Cubic CdCuSi from first principles

This crystal was derived from AuCuSi (F-43m) by replacing Au by Cd.

Our DFT code relaxed the cell in r2SCAN, with our DFT code's soft PAW datasets, plane waves to 500 eV, Gaussian smearing of 0.1 eV. A copy was also relaxed with PBEsol (our DFT code).

Computing times, on virtual CPUs of a shared AMD EPYC server
Method | k-points | One run
r2SCAN (our DFT code) | 12×12×12 | 23 s on 1 CPU
PBEsol (our DFT code) | 12×12×12 | 15 s on 1 CPU
SCAN+rVV10 (VASP) | 12×12×12 | not given
r2SCAN+D3(BJ) (GPAW) | 12×12×12 | not given
HSE06 (our DFT code) | 10×10×10 | 33 s on 4 CPUs
HISS+SOC (our DFT code) | 10×10×10 | 56 s on 16 CPUs
One run is the wall time to compute the 3-atom cell from scratch, at fixed geometry with those k-points, plus any analysis of its bands, orbitals and charges, which differs between methods.

The plasma energy is the unscreened one, from the bands' slopes on the Fermi surface, which was sampled on a fine grid of its own, and not on the k-mesh. It is not the plasmon's energy, which is shifted by transitions between bands. Among metals that have been measured, Drude fits to optical data mostly come within 10% of such values for simple and noble metals. They are up to about 40% lower for transition metals and their compounds, and lower still for strongly correlated ones. The resistivity is only the part that phonons cause in a perfect, ordered crystal, by the Boltzmann equation with harmonic phonons and no thermal expansion. In tests, half of 74 compounds measured 1.1 to 2 times r2SCAN's value, or 1.2 to 2.1 times PBEsol's, in part from their defects. A quarter measured more, carbides often several times as much, and a few about a third less than was computed.

Method | Formation energy (eV/atom) | Volume per atom (Å³) | Resistivity from phonons at 300 K (mean over directions), in μΩ cm | Drude plasma energy (mean over directions), in eV
r2SCAN | 0.264 | 17.61 | 10.52 | 7.41
PBEsol | 0.231 | 17.21 | 9.20 | 7.45

It has no band gap in r2SCAN, and the states at the Fermi level are mainly Si p. It has none in HSE06 or HISS+SOC either.

At 0 K, r2SCAN finds no imaginary vibration in a supercell of 192 atoms. In r2SCAN it is unstable against its elements.

The crystal is cubic (F-43m). Its primitive cell in POSCAR format:
CdCuSi
1.0
0 2.9782 2.9782
2.9782 0 2.9782
2.9782 2.9782 0
Si Cu Cd
1 1 1
Direct
0.75 0.75 0.75
0 0 0
0.5 0.5 0.5